In6NSb5 (Pm)

In6NSb5 was built from In6PSb5 (Pm; itself made from InSb by substitution) by replacing P by N.

The geometry is from PBEsol (VASP, 520 eV cutoff) under symmetry constraints.

Computing times, on virtual CPUs of a shared server
Method | k-points | One run
PBEsol (VASP) | 4×7×3 | 5 min on 2 CPUs
One run is the wall time to compute the 12-atom cell from scratch, at fixed geometry with those k-points, plus any analysis of its bands, orbitals and charges, which differs between methods.

The density of states is a broadened average over interpolated bands, and can be 20% or more from the value at the Fermi level itself.

Property | PBEsol
Formation energy (eV/atom) | 0.070
Volume per atom (Å³) | 30.63
Density of states within 0.4 eV of E_F (states/eV per atom) | 0.21

It has no band gap in PBEsol, and the states at the Fermi level are mainly Sb p and In p.

In PBEsol it is unstable against its elements.

The crystal is monoclinic (Pm). Its primitive cell in fractional coordinates:
a, b, c = 7.693, 4.406, 10.843 Å; α, β, γ = 90°, 90.04°, 90°
N 0.1695 0.5 0.0835
In 0.0611 0 0.0334
In 0.4438 0.5 0.0209
In 0.3248 0 0.6491
In 0.162 0.5 0.2841
In 0.8333 0.5 0.6828
In 0.6678 0 0.3283
Sb 0.4856 0.5 0.757
Sb 0.0119 0 0.7736
Sb 0.846 0.5 0.4209
Sb 0.6725 0 0.0727
Sb 0.3218 0 0.3937